Relaxed structures: Cr

The crystal structure of Cr was changed from bcc to hcp or fcc. The composition was held, and the atoms and the lattice relaxed within each structure's symmetry.

Cr (Im-3m), relaxed in r2SCAN-L (VASP):
{"group": "Im-3m", "cell": {"a": 2.823}, "sites": [["Cr", "2a", 0, 0, 0]]}

Cr (Im-3m), relaxed in r2SCAN+rVV10 (VASP):
{"group": "Im-3m", "cell": {"a": 2.814}, "sites": [["Cr", "2a", 0, 0, 0]]}

Cr (Im-3m), relaxed in HSE06 (VASP):
{"group": "Im-3m", "cell": {"a": 2.811}, "sites": [["Cr", "2a", 0, 0, 0]]}

Cr (P63/mmc), unstable to distortion according to a learned potential, relaxed in r2SCAN (VASP):
{"group": "P6_3/mmc", "cell": {"a": 2.447, "c": 4.468}, "sites": [["Cr", "2c", "1/3", "2/3", 0.25]]}

Cr (P63/mmc), unstable to distortion according to a learned potential, relaxed in LDA (GPAW):
{"group": "P6_3/mmc", "cell": {"a": 2.438, "c": 4.343}, "sites": [["Cr", "2c", "1/3", "2/3", 0.25]]}

Cr (P63/mmc), unstable to distortion according to a learned potential, relaxed in r2SCAN-L (VASP):
{"group": "P6_3/mmc", "cell": {"a": 2.455, "c": 4.456}, "sites": [["Cr", "2c", "1/3", "2/3", 0.25]]}

Cr (P63/mmc), unstable to distortion according to a learned potential, relaxed in r2SCAN+rVV10 (VASP):
{"group": "P6_3/mmc", "cell": {"a": 2.442, "c": 4.457}, "sites": [["Cr", "2c", "1/3", "2/3", 0.25]]}

Cr (P63/mmc), unstable to distortion according to a learned potential, relaxed in HSE06 (VASP):
{"group": "P6_3/mmc", "cell": {"a": 2.426, "c": 4.52}, "sites": [["Cr", "2c", "1/3", "2/3", 0.25]]}

Cr (Fm-3m), unstable to distortion according to a learned potential, relaxed in r2SCAN (VASP):
{"group": "Fm-3m", "cell": {"a": 3.586}, "sites": [["Cr", "4a", 0, 0, 0]]}

Cr (Fm-3m), unstable to distortion according to a learned potential, relaxed in LDA (GPAW):
{"group": "Fm-3m", "cell": {"a": 3.547}, "sites": [["Cr", "4a", 0, 0, 0]]}

Cr (Fm-3m), unstable to distortion according to a learned potential, relaxed in r2SCAN-L (VASP):
{"group": "Fm-3m", "cell": {"a": 3.591}, "sites": [["Cr", "4a", 0, 0, 0]]}

Cr (Fm-3m), unstable to distortion according to a learned potential, relaxed in r2SCAN+rVV10 (VASP):
{"group": "Fm-3m", "cell": {"a": 3.578}, "sites": [["Cr", "4a", 0, 0, 0]]}

Cr (Fm-3m), unstable to distortion according to a learned potential, relaxed in HSE06 (VASP):
{"group": "Fm-3m", "cell": {"a": 3.567}, "sites": [["Cr", "4a", 0, 0, 0]]}
